Computed properties of ZrSn2SSe5 (Cm)

The starting structure is that of SnSe2 (P-3m1), with 1/6 of the Se replaced by S and 1/3 of the Sn replaced by Zr in one ordered arrangement.

Structure relaxed by r2SCAN+D3(BJ) in our DFT code. Relaxed separately: rVV10 (our DFT code) and the machine-learned potential PET-OMAD-S+D3(BJ).

Computing times, on virtual CPUs of a shared AMD EPYC server
Method | k-points | One run
r2SCAN+D3(BJ) (our DFT code) | 8×8×4 | 2.4 min on 2 CPUs
rVV10 (our DFT code) | 8×8×4 | 2.3 min on 1 CPU
r2SCAN+rVV10 (our DFT code) | 8×8×4 | 2.2 min on 1 CPU
HSE06+D3(BJ) (our DFT code) | 3×3×2 | 98 s on 1 CPU
HSE06+D3(BJ) (VASP) | 3×3×2 | not given
PET-OMAD-S+D3(BJ) | n/a | under 1 s on 1 CPU
One run is the wall time to compute the 9-atom cell from scratch, at fixed geometry with those k-points, plus any analysis of its bands, orbitals and charges, which differs between methods. Semilocal runs correct the energies, forces and stresses of HSE06+D3(BJ) (our DFT code) and HSE06+D3(BJ) (VASP) for a coarse k-mesh, and a single run's time leaves them out.

The formation energy's elemental references include the S8 molecule. The density of states is a broadened average over interpolated bands, and can be 20% or more from the value at the Fermi level itself.

data_ZrSn2SSe5
_symmetry_space_group_name_H-M 'Cm'
_symmetry_Int_Tables_number 8
_cell_length_a 13.972
_cell_length_b 3.793
_cell_length_c 9.122
_cell_angle_alpha 90
_cell_angle_beta 105.73
_cell_angle_gamma 90
loop_
_atom_site_label
_atom_site_fract_x
_atom_site_fract_y
_atom_site_fract_z
S1 0.0373 0 0.3059
Se1 0.3109 0 0.356
Se2 0.9766 0 0.7052
Se3 0.6943 0 0.6313
Se4 0.6317 0 0.0229
Se5 0.3516 0 0.9729
Zr1 0.9909 0 0.0178
Sn1 0.6698 0 0.3258
Sn2 0.3369 0 0.662

Zr has 1 S at 2.53 and 5 Se at 2.67 to 2.80 Å.

Property | Method and value
Formation energy (eV/atom) | r2SCAN+D3(BJ) gives −0.811, rVV10 gives −0.642, PET-OMAD-S+D3(BJ) gives −0.685
Bulk modulus (GPa) | rVV10 gives 33, PET-OMAD-S+D3(BJ) gives 43
Density of states within 0.4 eV of E_F (states/eV per atom) | rVV10 gives 0.26
Shear modulus (GPa) | rVV10 gives 15, PET-OMAD-S+D3(BJ) gives 24

At 0 K, rVV10 finds no imaginary vibration at the zone centre.